Computed properties of Ag4Ru5 (I4/mmm)

Ag4Ru5 was derived from Ag4Cu5 (I4/mmm) by replacing Cu by Ru.

r2SCAN: meta-GGA DFT (VASP), gave the structure
PBEsol: plane-wave DFT (VASP), relaxed for itself
MACE-MPA-0: machine-learned potential, relaxed for itself

Computing times, on virtual CPUs of a shared Intel Xeon server
Method | k-points | One run
r2SCAN (VASP) | 10×10×10 | not given
PBEsol (VASP) | 10×10×10 | not given
MACE-MPA-0 | n/a | under 1 s on 1 CPU
PBEsol+DMFT (w2dynamics) | 12×12×12 | 14 min on 16 CPUs
One run is the wall time to compute the 9-atom cell from scratch, at fixed geometry with those k-points, plus any analysis of its bands, orbitals and charges, which differs between methods. DMFT's k-points and times are for primitive cells, which can have fewer atoms, and one run covers its bands and all the iterations of its loop.

The cell's proportions changed by 29% as it relaxed. The density of states is a broadened average over interpolated bands, and can be 20% or more from the value at the Fermi level itself.

data_Ag4Ru5
_symmetry_space_group_name_H-M 'I4/mmm'
_symmetry_Int_Tables_number 139
_cell_length_a 2.732
_cell_length_b 2.732
_cell_length_c 36.536
_cell_angle_alpha 90
_cell_angle_beta 90
_cell_angle_gamma 90
loop_
_atom_site_label
_atom_site_fract_x
_atom_site_fract_y
_atom_site_fract_z
Ru1 0 0 0
Ru2 0 0 0.0998
Ru3 0 0 0.4481
Ag1 0 0 0.2195
Ag2 0 0 0.3413

Property | Method and value
Formation energy (eV/atom) | r2SCAN gives 0.203, PBEsol gives 0.195, MACE-MPA-0 gives 0.189
Volume per atom (Å³) | r2SCAN gives 15.15, PBEsol gives 14.74, MACE-MPA-0 gives 15.68
Bulk modulus (GPa) | MACE-MPA-0 gives 152
Density of states at E_F (states/eV per atom) | r2SCAN gives 0.86, PBEsol gives 0.87

It has no band gap in r2SCAN, and the states at the Fermi level are mainly Ru d. Dynamical mean-field theory (PBEsol+DMFT in w2dynamics; U = 4.7 eV and J = 0.62 eV on Ru d) describes the paramagnet at 600 K. Such results depend on U and J. The paramagnet is a Fermi liquid. It has a mass enhancement of 1.2 and no large unscreened d moment.

At 0 K, MACE-MPA-0 finds no imaginary vibration in a supercell of 36 atoms. In r2SCAN it is unstable against its elements.